Relaxed structures: K2MgH4Cr2O10

In K2MgH4Cr2O10, one O atom in 20 (site 2 of 5) was replaced by S, Cl or Se. All runs used one cell of 38 atoms, in which the atoms and the lattice relaxed.

K2MgH4Cr2O10 (P-1), relaxed in r2SCAN+rVV10:
{"group": "P-1", "cell": {"a": 5.617, "b": 6.353, "c": 7.405, "alpha": 110.0, "beta": 95.71, "gamma": 109.73}, "sites": [["Cr", "2i", 0.3285, 0.6638, 0.7624], ["H", "2i", 0.0729, 0.1436, 0.6961], ["H", "2i", 0.1127, 0.1358, 0.3906], ["K", "2i", 0.3427, 0.7002, 0.2383], ["Mg", "1a", 0, 0, 0], ["O", "2i", 0.0492, 0.9831, 0.2713], ["O", "2i", 0.1115, 0.7075, 0.8908], ["O", "2i", 0.2298, 0.3697, 0.625], ["O", "2i", 0.3624, 0.8155, 0.6257], ["O", "2i", 0.3902, 0.2488, 0.0816]]}

S substituting for O (site 2 of 5) in K2MgH4Cr2O10 (P-1), 1 in 20, relaxed in HSE06:
38
Lattice="3.4817 6.0958 -0.1147 3.0456 -3.0221 -6.9663 -5.1012 3.2329 -6.9921" pbc="T T T"
O 1.375 5.432 -12.212
H 1.12 4.506 -12.025
O 0.867 2.879 -11.507
H 1.514 5.871 -11.345
O -2.014 2.917 -9.854
O 1.783 6.381 -9.769
H 0.718 3.55 -9.699
O 3.576 3.09 -9.574
H 1.095 4.946 -9.128
Cr -1.92 1.684 -8.857
O 0.632 4.111 -8.908
K -2.087 5.385 -8.79
K 0.686 -0.391 -8.659
Cr 3.57 1.82 -8.617
S -0.226 7.606 -7.934
O -0.696 1.872 -7.796
O 2.189 1.798 -7.727
O 4.848 1.895 -7.596
Mg 0.725 3.197 -7.038
Mg 2.877 -2.846 -6.849
O -3.559 4.533 -6.352
O -0.852 4.466 -6.353
O 2.267 4.47 -6.379
O 1.485 -1.473 -6.184
K 3.311 0.647 -5.387
Cr -2.199 4.515 -5.411
Cr 3.579 4.558 -5.392
O 0.79 2.263 -5.163
K 0.804 6.61 -5.217
H 0.395 1.39 -4.948
O -0.041 -0.166 -4.398
H 0.696 2.806 -4.362
O -2.207 3.252 -4.446
O 3.607 3.294 -4.435
H -0.045 0.434 -2.604
O 0.615 3.452 -2.524
H 0.226 1.898 -2.071
O -0.074 0.997 -1.808

S substituting for O (site 2 of 5) in K2MgH4Cr2O10 (P-1), 1 in 20, relaxed in PBEsol:
38
Lattice="3.4833 6.0341 -0.1013 3.0344 -2.9976 -6.8555 -5.0686 3.1674 -6.858" pbc="T T T"
O 1.458 5.312 -11.992
H 1.157 4.378 -11.785
O 0.835 2.87 -11.235
H 1.598 5.759 -11.1
O -1.977 2.846 -9.733
H 0.677 3.475 -9.578
O 1.818 6.217 -9.593
O 3.552 3.079 -9.465
H 1.095 4.879 -8.983
O 0.599 4.037 -8.759
Cr -1.924 1.61 -8.705
K -2.09 5.232 -8.615
K 0.669 -0.43 -8.47
Cr 3.556 1.787 -8.51
S -0.274 7.48 -7.854
O 2.159 1.739 -7.618
O -0.733 1.813 -7.583
O 4.833 1.872 -7.463
Mg 0.727 3.142 -6.899
Mg 2.874 -2.823 -6.749
O 2.29 4.416 -6.271
O -3.518 4.462 -6.248
O -0.797 4.454 -6.204
O 1.518 -1.436 -6.051
K 3.329 0.67 -5.321
Cr -2.167 4.469 -5.27
Cr 3.596 4.513 -5.253
K 0.874 6.592 -5.178
O 0.832 2.224 -5.036
H 0.42 1.335 -4.809
O -0.054 -0.134 -4.256
O -2.166 3.184 -4.304
O 3.629 3.228 -4.292
H 0.744 2.776 -4.212
H -0.071 0.436 -2.622
O 0.641 3.382 -2.549
H 0.221 1.925 -2.07
O -0.088 1.002 -1.796

S substituting for O (site 2 of 5) in K2MgH4Cr2O10 (P-1), 1 in 20, relaxed in r2SCAN:
38
Lattice="3.4641 6.0653 -0.0743 3.0366 -3.0557 -6.9118 -5.0456 3.1557 -6.8706" pbc="T T T"
O 1.444 5.274 -12.019
H 1.163 4.355 -11.819
O 0.88 2.749 -11.287
H 1.578 5.726 -11.152
O -1.965 2.846 -9.749
H 0.697 3.457 -9.568
O 1.826 6.261 -9.616
O 3.534 3.098 -9.463
H 1.096 4.852 -9
O 0.602 4.031 -8.782
Cr -1.905 1.601 -8.739
K -2.109 5.244 -8.646
K 0.699 -0.443 -8.526
Cr 3.54 1.791 -8.53
S -0.273 7.484 -7.852
O 2.15 1.732 -7.633
O -0.713 1.795 -7.618
O 4.821 1.856 -7.488
Mg 0.73 3.127 -6.923
Mg 2.88 -2.882 -6.799
O 2.289 4.394 -6.297
O -3.506 4.442 -6.244
O -0.785 4.419 -6.223
O 1.536 -1.492 -6.101
K 3.33 0.614 -5.347
Cr -2.146 4.425 -5.279
Cr 3.594 4.481 -5.277
O 0.832 2.204 -5.056
K 0.846 6.546 -5.15
H 0.417 1.337 -4.841
O -0.038 -0.214 -4.3
H 0.715 2.766 -4.265
O -2.14 3.125 -4.335
O 3.626 3.189 -4.329
H -0.042 0.432 -2.597
O 0.608 3.463 -2.528
H 0.209 1.913 -2.081
O -0.063 1.004 -1.801

S substituting for O (site 2 of 5) in K2MgH4Cr2O10 (P-1), 1 in 20, relaxed in r2SCAN+rVV10:
38
Lattice="3.4546 6.0283 -0.0481 3.0308 -3.0678 -6.8613 -4.9778 3.0774 -6.755" pbc="T T T"
O 1.525 5.125 -11.849
H 1.224 4.214 -11.637
O 0.903 2.63 -11.092
H 1.649 5.592 -10.986
O -1.933 2.788 -9.632
O 1.868 6.172 -9.486
O 3.509 3.088 -9.368
H 0.702 3.383 -9.446
H 1.103 4.782 -8.883
O 0.595 3.968 -8.668
Cr -1.88 1.539 -8.628
Cr 3.529 1.766 -8.46
K -2.092 5.135 -8.507
K 0.712 -0.482 -8.406
S -0.273 7.364 -7.761
O 2.14 1.675 -7.564
O -0.715 1.736 -7.478
O 4.803 1.827 -7.411
Mg 2.884 -2.9 -6.752
Mg 0.752 3.065 -6.822
O 2.328 4.32 -6.218
O -3.435 4.347 -6.134
O -0.722 4.368 -6.095
O 1.576 -1.505 -6.022
K 3.35 0.585 -5.312
Cr -2.085 4.334 -5.157
Cr 3.62 4.408 -5.183
K 0.905 6.47 -5.089
O 0.883 2.142 -4.969
H 0.453 1.281 -4.754
O -0.025 -0.259 -4.222
H 0.748 2.72 -4.19
O -2.063 3.019 -4.237
O 3.659 3.109 -4.247
H -0.035 0.427 -2.582
O 0.618 3.467 -2.53
H 0.199 1.922 -2.082
O -0.059 1.012 -1.792

Cl substituting for O (site 2 of 5) in K2MgH4Cr2O10 (P-1), 1 in 20, spin-polarized, relaxed in HSE06:
38
Lattice="3.5097 6.1045 -0.1414 3.0574 -2.9892 -6.9398 -5.0937 3.2404 -6.972" pbc="T T T"
O 1.473 5.481 -12.176
H 1.144 4.579 -12.003
O 0.849 2.921 -11.503
H 1.603 5.908 -11.283
O -2.081 2.968 -9.9
O 1.801 6.353 -9.754
H 0.751 3.598 -9.68
O 3.641 3.083 -9.583
H 1.137 5.014 -9.144
Cr -1.839 1.757 -8.893
O 0.679 4.164 -8.894
K -2.026 5.411 -8.809
K 0.675 -0.381 -8.636
Cr 3.63 1.833 -8.601
Cl -0.226 7.615 -7.934
O -0.641 1.87 -7.763
O 2.247 1.828 -7.722
O 4.906 1.929 -7.571
Mg 0.743 3.215 -7.049
Mg 2.843 -2.793 -6.774
O -3.547 4.502 -6.375
O -0.836 4.515 -6.369
O 2.279 4.493 -6.355
O 1.466 -1.424 -6.139
K 3.321 0.685 -5.397
Cr -2.187 4.526 -5.429
Cr 3.588 4.602 -5.371
O 0.823 2.287 -5.16
K 0.812 6.646 -5.231
H 0.396 1.431 -4.949
O -2.16 3.265 -4.463
O -0.08 -0.13 -4.357
H 0.748 2.824 -4.352
O 3.633 3.34 -4.411
H -0.088 0.431 -2.59
O 0.67 3.416 -2.506
H 0.247 1.861 -2.023
O -0.079 0.967 -1.773

Cl substituting for O (site 2 of 5) in K2MgH4Cr2O10 (P-1), 1 in 20, spin-polarized, relaxed in PBEsol:
38
Lattice="3.513 6.0497 -0.1244 3.0317 -2.9628 -6.8275 -5.0582 3.1718 -6.8453" pbc="T T T"
O 1.541 5.363 -11.959
H 1.176 4.452 -11.765
O 0.804 2.92 -11.233
H 1.661 5.804 -11.041
O -2.061 2.895 -9.777
H 0.696 3.527 -9.556
O 1.812 6.215 -9.57
O 3.602 3.081 -9.472
H 1.121 4.955 -8.997
Cr -1.86 1.695 -8.728
O 0.63 4.093 -8.742
K -2.036 5.262 -8.626
K 0.645 -0.421 -8.45
Cr 3.601 1.806 -8.494
Cl -0.275 7.482 -7.858
O -0.69 1.817 -7.555
O 2.2 1.772 -7.614
O 4.877 1.908 -7.441
Mg 0.746 3.169 -6.904
Mg 2.848 -2.779 -6.683
O -3.493 4.43 -6.275
O 2.307 4.444 -6.255
O -0.771 4.5 -6.207
O 1.501 -1.394 -6.015
K 3.334 0.712 -5.33
Cr -2.15 4.482 -5.283
Cr 3.61 4.56 -5.239
K 0.89 6.631 -5.193
O 0.861 2.246 -5.036
H 0.424 1.37 -4.814
O -2.122 3.203 -4.309
O 3.654 3.279 -4.273
O -0.088 -0.098 -4.23
H 0.786 2.789 -4.203
H -0.099 0.437 -2.615
O 0.693 3.352 -2.534
H 0.243 1.893 -2.03
O -0.085 0.975 -1.769

Cl substituting for O (site 2 of 5) in K2MgH4Cr2O10 (P-1), 1 in 20, spin-polarized, relaxed in r2SCAN:
38
Lattice="3.485 6.0763 -0.1032 3.0379 -3.0184 -6.8788 -5.0384 3.1734 -6.8581" pbc="T T T"
O 1.519 5.343 -11.989
H 1.174 4.446 -11.8
O 0.846 2.814 -11.281
H 1.642 5.784 -11.097
O -2.061 2.903 -9.792
H 0.72 3.512 -9.553
O 1.818 6.249 -9.595
O 3.581 3.096 -9.48
H 1.117 4.927 -9.01
Cr -1.847 1.686 -8.767
O 0.631 4.086 -8.768
K -2.057 5.282 -8.659
K 0.675 -0.43 -8.499
Cr 3.58 1.811 -8.519
Cl -0.297 7.505 -7.851
O -0.687 1.805 -7.576
O 2.183 1.766 -7.637
O 4.855 1.899 -7.465
Mg 0.738 3.151 -6.93
Mg 2.85 -2.829 -6.727
O -3.481 4.422 -6.277
O 2.302 4.419 -6.28
O -0.761 4.482 -6.23
O 1.523 -1.438 -6.056
K 3.335 0.659 -5.356
Cr -2.13 4.45 -5.296
Cr 3.602 4.528 -5.26
K 0.867 6.602 -5.184
O 0.861 2.231 -5.056
H 0.419 1.379 -4.845
O -0.075 -0.175 -4.263
H 0.763 2.784 -4.255
O -2.094 3.157 -4.346
O 3.651 3.24 -4.307
H -0.081 0.43 -2.589
O 0.658 3.427 -2.518
H 0.228 1.88 -2.038
O -0.066 0.976 -1.772

Cl substituting for O (site 2 of 5) in K2MgH4Cr2O10 (P-1), 1 in 20, spin-polarized, relaxed in r2SCAN+rVV10:
38
Lattice="3.4684 6.0394 -0.0746 3.028 -3.0343 -6.8264 -4.975 3.101 -6.7462" pbc="T T T"
O 1.584 5.195 -11.82
H 1.229 4.303 -11.619
O 0.859 2.697 -11.087
H 1.694 5.654 -10.932
O -2.04 2.842 -9.68
O 1.843 6.158 -9.458
O 3.541 3.086 -9.391
H 0.714 3.437 -9.429
H 1.114 4.854 -8.89
Cr -1.832 1.625 -8.656
O 0.611 4.021 -8.651
Cr 3.555 1.787 -8.45
K -2.049 5.172 -8.516
K 0.679 -0.474 -8.375
Cl -0.315 7.396 -7.763
O 2.159 1.708 -7.572
O -0.706 1.749 -7.431
O 4.821 1.876 -7.386
Mg 0.749 3.087 -6.826
Mg 2.854 -2.849 -6.678
O -3.41 4.33 -6.169
O 2.336 4.342 -6.202
O -0.699 4.434 -6.098
O 1.563 -1.451 -5.974
K 3.355 0.633 -5.322
Cr -2.072 4.365 -5.172
Cr 3.621 4.453 -5.164
K 0.928 6.539 -5.136
O 0.906 2.165 -4.968
H 0.454 1.317 -4.756
O -0.064 -0.224 -4.186
H 0.789 2.736 -4.18
O -2.021 3.059 -4.242
O 3.677 3.156 -4.224
H -0.072 0.431 -2.574
O 0.665 3.434 -2.519
H 0.217 1.897 -2.039
O -0.06 0.989 -1.762

Se substituting for O (site 2 of 5) in K2MgH4Cr2O10 (P-1), 1 in 20, relaxed in HSE06:
38
Lattice="3.4454 6.105 -0.1144 3.0901 -3.0709 -7.0001 -5.1464 3.2943 -7.0159" pbc="T T T"
O 1.271 5.473 -12.256
H 1.113 4.521 -12.096
O 0.943 2.872 -11.584
H 1.469 5.88 -11.384
O -1.938 2.881 -9.972
O 1.796 6.352 -9.822
H 0.728 3.544 -9.728
O 3.579 3.085 -9.609
H 1.082 4.946 -9.164
Cr -1.869 1.667 -8.95
O 0.627 4.108 -8.943
K -2.223 5.281 -8.834
K 0.708 -0.406 -8.676
Cr 3.569 1.822 -8.642
Se -0.353 7.62 -8.017
O -0.68 1.867 -7.854
O 2.186 1.806 -7.756
O 4.835 1.917 -7.609
Mg 0.712 3.204 -7.07
Mg 2.879 -2.832 -6.841
O -0.905 4.448 -6.403
O 2.237 4.49 -6.394
O -3.613 4.601 -6.353
O 1.495 -1.46 -6.188
K 3.373 0.657 -5.431
Cr -2.232 4.55 -5.437
Cr 3.546 4.579 -5.4
O 0.769 2.273 -5.189
K 0.762 6.619 -5.214
H 0.391 1.393 -4.965
O -2.257 3.297 -4.459
O 3.567 3.312 -4.45
O -0.042 -0.157 -4.402
H 0.67 2.821 -4.393
H -0.077 0.476 -2.572
O 0.577 3.493 -2.502
H 0.182 1.958 -2.066
O -0.088 1.049 -1.785

Se substituting for O (site 2 of 5) in K2MgH4Cr2O10 (P-1), 1 in 20, relaxed in PBEsol:
38
Lattice="3.4425 6.0474 -0.1023 3.0744 -3.0461 -6.8634 -5.1135 3.2359 -6.8623" pbc="T T T"
O 1.356 5.367 -12.002
H 1.142 4.405 -11.82
O 0.909 2.878 -11.271
H 1.548 5.778 -11.102
O -1.879 2.797 -9.821
H 0.682 3.464 -9.585
O 1.82 6.183 -9.601
O 3.543 3.08 -9.48
H 1.08 4.869 -8.99
Cr -1.879 1.588 -8.761
O 0.585 4.026 -8.77
K -2.221 5.12 -8.645
K 0.688 -0.445 -8.455
Cr 3.548 1.795 -8.515
Se -0.426 7.515 -7.944
O 2.15 1.747 -7.626
O -0.734 1.801 -7.593
O 4.813 1.908 -7.458
Mg 0.707 3.148 -6.904
Mg 2.87 -2.799 -6.717
O 2.252 4.442 -6.262
O -0.85 4.446 -6.239
O -3.573 4.542 -6.235
O 1.523 -1.415 -6.027
K 3.386 0.686 -5.343
Cr -2.201 4.516 -5.281
Cr 3.553 4.542 -5.236
K 0.823 6.626 -5.181
O 0.811 2.239 -5.032
H 0.41 1.347 -4.796
O -2.221 3.241 -4.302
O 3.581 3.254 -4.282
O -0.063 -0.121 -4.233
H 0.721 2.799 -4.214
H -0.105 0.486 -2.591
O 0.608 3.43 -2.533
H 0.182 1.993 -2.063
O -0.103 1.062 -1.774

Se substituting for O (site 2 of 5) in K2MgH4Cr2O10 (P-1), 1 in 20, relaxed in r2SCAN:
38
Lattice="3.4223 6.077 -0.0772 3.077 -3.1023 -6.9241 -5.0973 3.2306 -6.885" pbc="T T T"
O 1.328 5.341 -12.041
H 1.147 4.391 -11.871
O 0.953 2.769 -11.344
H 1.521 5.752 -11.163
O -1.867 2.795 -9.853
H 0.694 3.449 -9.586
O 1.82 6.222 -9.631
O 3.525 3.095 -9.491
H 1.075 4.845 -9.016
Cr -1.862 1.579 -8.804
O 0.583 4.021 -8.802
K -2.233 5.138 -8.699
K 0.713 -0.459 -8.518
Cr 3.533 1.8 -8.542
Se -0.427 7.529 -7.944
O 2.139 1.742 -7.651
O -0.715 1.784 -7.64
O 4.797 1.903 -7.485
Mg 0.707 3.134 -6.938
Mg 2.876 -2.853 -6.768
O -0.843 4.411 -6.269
O 2.248 4.423 -6.299
O -3.566 4.532 -6.241
O 1.54 -1.466 -6.078
K 3.389 0.633 -5.377
Cr -2.185 4.479 -5.301
Cr 3.546 4.512 -5.268
K 0.793 6.584 -5.161
O 0.806 2.22 -5.062
H 0.404 1.348 -4.837
O -0.055 -0.198 -4.283
H 0.694 2.786 -4.274
O -2.203 3.193 -4.337
O 3.571 3.216 -4.329
H -0.094 0.487 -2.565
O 0.583 3.505 -2.507
H 0.167 1.982 -2.07
O -0.087 1.069 -1.776

Se substituting for O (site 2 of 5) in K2MgH4Cr2O10 (P-1), 1 in 20, relaxed in r2SCAN+rVV10:
38
Lattice="3.4083 6.0442 -0.0524 3.0631 -3.1123 -6.8629 -5.0328 3.162 -6.7705" pbc="T T T"
O 1.396 5.215 -11.865
H 1.194 4.27 -11.685
O 0.971 2.671 -11.146
H 1.575 5.635 -10.986
O -1.826 2.725 -9.732
H 0.691 3.374 -9.463
O 1.843 6.127 -9.479
O 3.487 3.089 -9.397
H 1.074 4.771 -8.889
Cr -1.846 1.514 -8.681
O 0.565 3.954 -8.684
K -2.208 5.028 -8.57
Cr 3.515 1.782 -8.467
K 0.716 -0.499 -8.387
Se -0.45 7.431 -7.862
O 2.119 1.686 -7.581
O -0.733 1.723 -7.483
O 4.767 1.896 -7.399
Mg 0.721 3.071 -6.832
Mg 2.874 -2.858 -6.708
O 2.277 4.356 -6.219
O -0.782 4.366 -6.144
O -3.498 4.456 -6.134
O 1.572 -1.466 -5.986
K 3.399 0.615 -5.334
Cr -2.128 4.404 -5.182
Cr 3.558 4.452 -5.168
K 0.835 6.528 -5.112
O 0.855 2.16 -4.968
H 0.43 1.299 -4.743
O -0.058 -0.235 -4.199
H 0.731 2.745 -4.192
O -2.138 3.103 -4.239
O 3.591 3.148 -4.24
H -0.097 0.493 -2.551
O 0.609 3.512 -2.509
H 0.163 1.998 -2.069
O -0.085 1.086 -1.766
